Relaxed structures: MgZrIrIn

In MgZrIrIn, every In atom was replaced by Al or Ga. Each began in the structure of MgZrIrIn, and the atoms and the lattice relaxed within its symmetry.

MgZrIrIn (F-43m), relaxed in LDA (VASP):
{"group": "F-43m", "cell": {"a": 6.511}, "sites": [["In", "4d", 0.25, 0.25, 0.75], ["Ir", "4b", 0, 0, 0.5], ["Mg", "4a", 0, 0, 0], ["Zr", "4c", 0.25, 0.25, 0.25]]}

MgZrIrIn (F-43m), relaxed in vdW-DF (SIESTA):
{"group": "F-43m", "cell": {"a": 6.717}, "sites": [["In", "4d", 0.25, 0.25, 0.75], ["Ir", "4b", 0, 0, 0.5], ["Mg", "4a", 0, 0, 0], ["Zr", "4c", 0.25, 0.25, 0.25]]}

MgZrIrAl (F-43m), relaxed in LDA (VASP):
{"group": "F-43m", "cell": {"a": 6.354}, "sites": [["Al", "4d", 0.25, 0.25, 0.75], ["Ir", "4b", 0, 0, 0.5], ["Mg", "4a", 0, 0, 0], ["Zr", "4c", 0.25, 0.25, 0.25]]}

MgZrIrAl (F-43m), relaxed in vdW-DF (SIESTA):
{"group": "F-43m", "cell": {"a": 6.518}, "sites": [["Al", "4d", 0.25, 0.25, 0.75], ["Ir", "4b", 0, 0, 0.5], ["Mg", "4a", 0, 0, 0], ["Zr", "4c", 0.25, 0.25, 0.25]]}

MgZrIrGa (F-43m), relaxed in vdW-DF (SIESTA):
{"group": "F-43m", "cell": {"a": 6.524}, "sites": [["Ga", "4d", 0.25, 0.25, 0.75], ["Ir", "4b", 0, 0, 0.5], ["Mg", "4a", 0, 0, 0], ["Zr", "4c", 0.25, 0.25, 0.25]]}

MgZrIrAl (F-43m), held on the lattice of MgZrIrIn, relaxed in r2SCAN (VASP):
{"group": "F-43m", "cell": {"a": 6.597}, "sites": [["Al", "4d", 0.25, 0.25, 0.75], ["Ir", "4b", 0, 0, 0.5], ["Mg", "4a", 0, 0, 0], ["Zr", "4c", 0.25, 0.25, 0.25]]}

MgZrIrAl (F-43m), held on the lattice of MgZrIrIn, relaxed in PBEsol (Quantum ESPRESSO):
{"group": "F-43m", "cell": {"a": 6.553}, "sites": [["Al", "4d", 0.25, 0.25, 0.75], ["Ir", "4b", 0, 0, 0.5], ["Mg", "4a", 0, 0, 0], ["Zr", "4c", 0.25, 0.25, 0.25]]}

MgZrIrAl (F-43m), held on the lattice of MgZrIrIn, relaxed in LDA (VASP):
{"group": "F-43m", "cell": {"a": 6.511}, "sites": [["Al", "4d", 0.25, 0.25, 0.75], ["Ir", "4b", 0, 0, 0.5], ["Mg", "4a", 0, 0, 0], ["Zr", "4c", 0.25, 0.25, 0.25]]}

MgZrIrAl (F-43m), held on the lattice of MgZrIrIn, relaxed in vdW-DF (SIESTA):
{"group": "F-43m", "cell": {"a": 6.717}, "sites": [["Al", "4d", 0.25, 0.25, 0.75], ["Ir", "4b", 0, 0, 0.5], ["Mg", "4a", 0, 0, 0], ["Zr", "4c", 0.25, 0.25, 0.25]]}
